Relaxed structures: Ti2WAl

In Ti2WAl, every Ti atom was replaced by Nb, Mo or Ta. Each began in the structure of Ti2WAl, and the atoms and the lattice relaxed within its symmetry.

Ti2WAl (Fm-3m), relaxed in rev-vdW-DF2 (Quantum ESPRESSO):
{"group": "Fm-3m", "cell": {"a": 6.331}, "sites": [["Al", "4b", 0, 0, 0.5], ["Ti", "8c", 0.25, 0.25, 0.25], ["W", "4a", 0, 0, 0]]}

Ti2WAl (Fm-3m), relaxed in r2SCAN-L (VASP):
{"group": "Fm-3m", "cell": {"a": 6.341}, "sites": [["Al", "4b", 0, 0, 0.5], ["Ti", "8c", 0.25, 0.25, 0.25], ["W", "4a", 0, 0, 0]]}

Ti2WAl (Fm-3m), relaxed in MS2 (GPAW):
{"group": "Fm-3m", "cell": {"a": 6.318}, "sites": [["Al", "4b", 0, 0, 0.5], ["Ti", "8c", 0.25, 0.25, 0.25], ["W", "4a", 0, 0, 0]]}

Nb2WAl (Fm-3m), relaxed in PBEsol (our DFT code):
{"group": "Fm-3m", "cell": {"a": 6.42}, "sites": [["Al", "4b", 0, 0, 0.5], ["Nb", "8c", 0.25, 0.25, 0.25], ["W", "4a", 0, 0, 0]]}

Nb2WAl (Fm-3m), relaxed in rev-vdW-DF2 (Quantum ESPRESSO):
{"group": "Fm-3m", "cell": {"a": 6.457}, "sites": [["Al", "4b", 0, 0, 0.5], ["Nb", "8c", 0.25, 0.25, 0.25], ["W", "4a", 0, 0, 0]]}

Nb2WAl (Fm-3m), relaxed in r2SCAN-L (VASP):
{"group": "Fm-3m", "cell": {"a": 6.469}, "sites": [["Al", "4b", 0, 0, 0.5], ["Nb", "8c", 0.25, 0.25, 0.25], ["W", "4a", 0, 0, 0]]}

Nb2WAl (Fm-3m), relaxed in MS2 (GPAW):
{"group": "Fm-3m", "cell": {"a": 6.434}, "sites": [["Al", "4b", 0, 0, 0.5], ["Nb", "8c", 0.25, 0.25, 0.25], ["W", "4a", 0, 0, 0]]}

Nb2WAl (Fm-3m), relaxed in HSE06 (our DFT code):
{"group": "Fm-3m", "cell": {"a": 6.444}, "sites": [["Al", "4b", 0, 0, 0.5], ["Nb", "8c", 0.25, 0.25, 0.25], ["W", "4a", 0, 0, 0]]}

Mo2WAl (Fm-3m), relaxed in rev-vdW-DF2 (Quantum ESPRESSO):
{"group": "Fm-3m", "cell": {"a": 6.277}, "sites": [["Al", "4b", 0, 0, 0.5], ["Mo", "8c", 0.25, 0.25, 0.25], ["W", "4a", 0, 0, 0]]}

Mo2WAl (Fm-3m), relaxed in r2SCAN-L (VASP):
{"group": "Fm-3m", "cell": {"a": 6.288}, "sites": [["Al", "4b", 0, 0, 0.5], ["Mo", "8c", 0.25, 0.25, 0.25], ["W", "4a", 0, 0, 0]]}

Mo2WAl (Fm-3m), relaxed in MS2 (GPAW):
{"group": "Fm-3m", "cell": {"a": 6.249}, "sites": [["Al", "4b", 0, 0, 0.5], ["Mo", "8c", 0.25, 0.25, 0.25], ["W", "4a", 0, 0, 0]]}

Mo2WAl (Fm-3m), relaxed in HSE06 (our DFT code):
{"group": "Fm-3m", "cell": {"a": 6.245}, "sites": [["Al", "4b", 0, 0, 0.5], ["Mo", "8c", 0.25, 0.25, 0.25], ["W", "4a", 0, 0, 0]]}

Ta2WAl (Fm-3m), relaxed in PBEsol (our DFT code):
{"group": "Fm-3m", "cell": {"a": 6.417}, "sites": [["Al", "4b", 0, 0, 0.5], ["Ta", "8c", 0.25, 0.25, 0.25], ["W", "4a", 0, 0, 0]]}

Ta2WAl (Fm-3m), relaxed in rev-vdW-DF2 (Quantum ESPRESSO):
{"group": "Fm-3m", "cell": {"a": 6.454}, "sites": [["Al", "4b", 0, 0, 0.5], ["Ta", "8c", 0.25, 0.25, 0.25], ["W", "4a", 0, 0, 0]]}

Ta2WAl (Fm-3m), relaxed in r2SCAN-L (VASP):
{"group": "Fm-3m", "cell": {"a": 6.462}, "sites": [["Al", "4b", 0, 0, 0.5], ["Ta", "8c", 0.25, 0.25, 0.25], ["W", "4a", 0, 0, 0]]}

Ta2WAl (Fm-3m), relaxed in MS2 (GPAW):
{"group": "Fm-3m", "cell": {"a": 6.417}, "sites": [["Al", "4b", 0, 0, 0.5], ["Ta", "8c", 0.25, 0.25, 0.25], ["W", "4a", 0, 0, 0]]}

Ta2WAl (Fm-3m), relaxed in HSE06 (our DFT code):
{"group": "Fm-3m", "cell": {"a": 6.448}, "sites": [["Al", "4b", 0, 0, 0.5], ["Ta", "8c", 0.25, 0.25, 0.25], ["W", "4a", 0, 0, 0]]}

Mo2WAl (Fm-3m), held on the lattice of Ti2WAl, relaxed in r2SCAN (our DFT code):
{"group": "Fm-3m", "cell": {"a": 6.337}, "sites": [["Al", "4b", 0, 0, 0.5], ["Mo", "8c", 0.25, 0.25, 0.25], ["W", "4a", 0, 0, 0]]}

Mo2WAl (Fm-3m), held on the lattice of Ti2WAl, relaxed in PBEsol (our DFT code):
{"group": "Fm-3m", "cell": {"a": 6.294}, "sites": [["Al", "4b", 0, 0, 0.5], ["Mo", "8c", 0.25, 0.25, 0.25], ["W", "4a", 0, 0, 0]]}

Mo2WAl (Fm-3m), held on the lattice of Ti2WAl, relaxed in rev-vdW-DF2 (Quantum ESPRESSO):
{"group": "Fm-3m", "cell": {"a": 6.331}, "sites": [["Al", "4b", 0, 0, 0.5], ["Mo", "8c", 0.25, 0.25, 0.25], ["W", "4a", 0, 0, 0]]}

Mo2WAl (Fm-3m), held on the lattice of Ti2WAl, relaxed in r2SCAN-L (VASP):
{"group": "Fm-3m", "cell": {"a": 6.341}, "sites": [["Al", "4b", 0, 0, 0.5], ["Mo", "8c", 0.25, 0.25, 0.25], ["W", "4a", 0, 0, 0]]}

Mo2WAl (Fm-3m), held on the lattice of Ti2WAl, relaxed in MS2 (GPAW):
{"group": "Fm-3m", "cell": {"a": 6.318}, "sites": [["Al", "4b", 0, 0, 0.5], ["Mo", "8c", 0.25, 0.25, 0.25], ["W", "4a", 0, 0, 0]]}

Mo2WAl (Fm-3m), held on the lattice of Ti2WAl, relaxed in HSE06 (our DFT code):
{"group": "Fm-3m", "cell": {"a": 6.324}, "sites": [["Al", "4b", 0, 0, 0.5], ["Mo", "8c", 0.25, 0.25, 0.25], ["W", "4a", 0, 0, 0]]}
